Relaxed structures: Pt7PdGe2Si6

One point defect at a time was put into Pt7PdGe2Si6: Ge vacancy (next to 6 Pt and 2 Si); Pt vacancy (site 4 of 7); Pt interstitial. The perfect cell has 32 atoms. Its lattice was held, and the atoms relaxed.

A neutral Ge vacancy (next to 6 Pt and 2 Si) in Pt7PdGe2Si6 (Pm), 32-atom cell, relaxed in r2SCAN:
31
Lattice="5.6583 3.6111 -0.0005 -5.6583 3.6111 0.0005 -0.0009 3.6111 12.0477" pbc="T T T"
Si -1.815 3.611 0.482
Si 3.853 3.611 0.456
Pd 0.001 1.819 1.074
Pd 0.001 5.404 1.074
Pt -2.749 5.432 1.798
Pt 2.909 5.401 1.798
Ge 1 3.611 2.543
Ge 1.041 7.222 2.487
Si -1.098 1.845 3.614
Si -1.098 5.378 3.614
Pt -2.857 3.611 4.211
Pt 2.83 3.611 4.204
Pt -0.015 7.222 4.836
Pt -0.029 3.611 4.86
Si -3.771 5.372 5.598
Si 1.887 5.461 5.598
Ge -1.782 7.222 6.579
Pt 0.051 5.419 7.211
Pt 0.051 9.026 7.211
Pt -2.864 5.425 7.935
Pt 2.794 5.408 7.934
Si 1.039 3.611 8.487
Si 1.071 7.222 8.474
Si -1.007 5.403 9.448
Si -1.007 9.042 9.448
Pt 2.771 7.222 10.21
Pt -2.895 7.222 10.276
Pt -0.054 3.611 10.818
Pt -0.074 7.222 10.81
Si 1.808 5.433 11.555
Si 1.808 9.012 11.555

A neutral Ge vacancy (next to 6 Pt and 2 Si) in Pt7PdGe2Si6 (Pm), 32-atom cell, relaxed in PBEsol:
31
Lattice="5.6245 3.6056 -0.0006 -5.6245 3.6056 0.0006 -0.0012 3.6056 11.9782" pbc="T T T"
Si -1.804 3.606 0.492
Si 3.831 3.606 0.464
Pd -0.019 1.816 1.066
Pd -0.019 5.395 1.066
Pt -2.753 5.425 1.797
Pt 2.872 5.392 1.797
Ge 0.984 3.606 2.519
Ge 1.022 7.211 2.462
Si -1.08 1.842 3.597
Si -1.08 5.369 3.597
Pt -2.82 3.606 4.168
Pt 2.83 3.606 4.164
Pt 0.004 7.211 4.826
Pt -0.008 3.606 4.857
Si -3.754 5.362 5.553
Si 1.871 5.454 5.552
Ge -1.784 7.211 6.55
Pt 0.027 5.402 7.163
Pt 0.027 9.021 7.163
Pt -2.857 5.397 7.885
Pt 2.767 5.42 7.885
Si 1.039 3.606 8.432
Si 1.047 7.211 8.418
Si -1.002 5.393 9.409
Si -1.002 9.03 9.409
Pt 2.777 7.211 10.142
Pt -2.849 7.211 10.197
Pt -0.026 3.606 10.773
Pt -0.048 7.211 10.763
Si 1.795 5.422 11.479
Si 1.795 9 11.479

A neutral Pt vacancy (site 4 of 7) in Pt7PdGe2Si6 (Pm), 32-atom cell, relaxed in r2SCAN:
31
Lattice="5.6583 3.6111 -0.0005 -5.6583 3.6111 0.0005 -0.0009 3.6111 12.0477" pbc="T T T"
Si 3.588 3.611 0.154
Si -1.828 3.611 0.513
Pd 0.012 1.814 1.048
Pd 0.012 5.408 1.048
Pt 2.92 5.378 1.836
Pt -2.738 5.455 1.837
Ge 1.104 7.222 2.4
Ge 1.03 3.611 2.48
Si -1.027 1.792 3.493
Si -1.027 5.43 3.493
Pt 2.829 3.611 4.217
Pt -2.856 3.611 4.252
Pt -0.028 3.611 4.843
Pt 0.008 7.222 4.826
Si -3.874 5.422 5.541
Si 1.784 5.411 5.541
Ge -1.794 3.611 6.605
Ge -1.775 7.222 6.58
Pt 0.068 5.427 7.244
Pt 0.068 9.017 7.244
Pt -2.855 5.405 8.005
Pt 2.803 5.428 8.005
Si 1.005 3.611 8.601
Si 1.172 7.222 8.658
Si -1.043 5.426 9.565
Si -1.043 9.019 9.565
Pt -2.902 7.222 10.3
Pt -0.147 3.611 10.828
Pt 0.025 7.222 10.804
Si 1.847 5.556 11.507
Si 1.847 8.889 11.507

A neutral Pt vacancy (site 4 of 7) in Pt7PdGe2Si6 (Pm), 32-atom cell, relaxed in PBEsol:
31
Lattice="5.6245 3.6056 -0.0006 -5.6245 3.6056 0.0006 -0.0012 3.6056 11.9782" pbc="T T T"
Si 3.6 3.606 0.181
Si -1.823 3.606 0.521
Pd -0.011 1.803 1.034
Pd -0.011 5.408 1.034
Pt 2.884 5.365 1.83
Pt -2.741 5.451 1.831
Ge 1.01 3.606 2.448
Ge 1.085 7.211 2.377
Si -1.014 1.79 3.48
Si -1.014 5.421 3.48
Pt -2.813 3.606 4.204
Pt 2.83 3.606 4.173
Pt -0.003 3.606 4.831
Pt 0.03 7.211 4.813
Si -3.846 5.413 5.499
Si 1.779 5.403 5.498
Ge -1.776 7.211 6.546
Ge -1.788 3.606 6.573
Pt 0.051 5.425 7.196
Pt 0.051 8.997 7.196
Pt -2.854 5.399 7.965
Pt 2.77 5.417 7.964
Si 0.993 3.606 8.537
Si 1.16 7.211 8.614
Si -1.04 5.412 9.523
Si -1.04 9.01 9.523
Pt -2.865 7.211 10.229
Pt -0.105 3.606 10.777
Pt 0.026 7.211 10.765
Si 1.838 5.553 11.422
Si 1.838 8.869 11.422

A neutral Pt interstitial in Pt7PdGe2Si6 (Pm), 32-atom cell, relaxed in r2SCAN:
33
Lattice="5.6583 3.6111 -0.0005 -5.6583 3.6111 0.0005 -0.0009 3.6111 12.0477" pbc="T T T"
Si -1.803 3.514 0.285
Si 3.884 3.543 0.347
Pd 0.038 1.643 0.865
Pd 0.05 5.528 0.875
Pt -2.804 5.351 1.598
Pt 2.894 5.288 1.682
Ge 1.351 3.509 2.278
Pt -0.973 3.586 2.509
Ge 1.002 7.188 2.459
Si -0.886 5.616 3.551
Si 4.391 5.309 3.765
Pt 2.892 3.37 4.162
Pt -3.018 3.349 4.308
Pt 0.001 7.372 4.942
Pt 0.138 3.699 5.024
Si -3.842 5.337 5.534
Si 1.845 5.219 5.604
Ge -1.796 3.537 6.506
Ge -1.793 7.137 6.605
Pt 0.083 5.48 7.234
Pt 0.085 9.082 7.229
Pt -2.825 5.282 7.909
Pt 2.837 5.315 7.937
Si 1.036 3.619 8.511
Si 1.039 7.236 8.517
Si -0.981 5.405 9.468
Si -0.964 8.996 9.469
Pt -2.839 7.081 10.129
Pt 2.826 7.099 10.15
Pt -0.005 3.612 10.713
Pt 0.008 7.22 10.772
Si 1.862 5.309 11.428
Si 1.877 8.924 11.465

A neutral Pt interstitial in Pt7PdGe2Si6 (Pm), 32-atom cell, relaxed in PBEsol:
33
Lattice="5.6245 3.6056 -0.0006 -5.6245 3.6056 0.0006 -0.0012 3.6056 11.9782" pbc="T T T"
Si -1.799 3.511 0.281
Si 3.872 3.538 0.359
Pd 0.036 1.635 0.858
Pd 0.047 5.485 0.878
Pt -2.777 5.339 1.616
Pt 2.874 5.297 1.676
Ge 1.344 3.513 2.225
Ge 0.991 7.179 2.426
Pt -0.967 3.557 2.499
Si -0.902 5.591 3.527
Si 4.405 5.289 3.778
Pt 2.875 3.405 4.121
Pt -2.988 3.409 4.264
Pt 0.017 7.286 4.94
Pt 0.147 3.638 5
Si 1.819 5.245 5.539
Si -3.827 5.35 5.502
Ge -1.792 3.556 6.48
Ge -1.802 7.143 6.58
Pt 0.057 5.427 7.181
Pt 0.052 9.023 7.183
Pt -2.838 5.312 7.88
Pt 2.796 5.354 7.889
Si 1.025 3.59 8.445
Si 1.027 7.198 8.458
Si -0.975 5.369 9.429
Si -0.968 8.958 9.432
Pt -2.797 7.128 10.052
Pt 2.835 7.139 10.083
Pt 0.027 3.561 10.67
Pt 0.035 7.169 10.725
Si 1.856 5.335 11.355
Si 1.864 8.946 11.382
